Tetragonal PbHgSi2P4 from first principles

PbHgSi2P4 was modelled from MgHgSi2P4 (I-4) by replacing Mg by Pb.

How was it computed?
We optimised the atoms and lattice with plane-wave PBEsol in our DFT code, keeping the symmetry. We then ran the hybrid HSE06 (our DFT code) on the result. For comparison we relaxed it with the machine-learned potential PET-OMat-S.

Computing times, on virtual CPUs of a shared Intel Xeon server
Method | k-points | One run
PBEsol (our DFT code) | 9×9×9 | 1.7 min on 1 CPU
r2SCAN (VASP) | 9×9×9 | not given
HSE06 (our DFT code) | 9×9×9 | 1.7 min on 12 CPUs
PET-OMat-S | n/a | under 1 s on 1 CPU
One run is the wall time to compute the 8-atom cell from scratch, at fixed geometry with those k-points, plus any analysis of its bands, orbitals and charges, which differs between methods.

The cell's proportions changed by 30% as it relaxed. A machine-learned potential finds that this structure, once disturbed, distorts and gains at least 22 meV per atom. The formation energy's elemental references include orthorhombic P. HSE06 tends to make a metal's bands too wide and its moments too large, so a GGA is often nearer to measurement. The density of states is a broadened average over interpolated bands, and can be 20% or more from the value at the Fermi level itself.

Where are the atoms?
The crystal is tetragonal (I-4). Its primitive cell in JSON:
{"lattice_angstrom": [[-3.1208, 3.1208, 4.4288], [3.1208, -3.1208, 4.4288], [3.1208, 3.1208, -4.4288]], "species": ["Pb", "Si", "Si", "P", "P", "P", "P", "Hg"], "fractional": [[0.0, 0.0, 0.0], [0.5, 0.5, 0.0], [0.75, 0.25, 0.5], [0.4498, 0.8724, 0.0484], [0.1276, 0.176, 0.5774], [0.824, 0.4014, 0.9516], [0.5986, 0.5502, 0.4226], [0.25, 0.75, 0.5]]}

What does the calculation predict?
Property | PBEsol | HSE06 | PET-OMat-S
Formation energy (eV/atom) | 0.015 | n/a | 0.023
Volume per atom (Å³) | 21.57 | n/a | 23.14
Density of states at E_F (states/eV per atom) | 0.19 | 0.08 | n/a

It has no band gap in PBEsol. It has none in HSE06 either.

What is known of its stability?
At 0 K, PET-OMat-S finds it unstable against strain.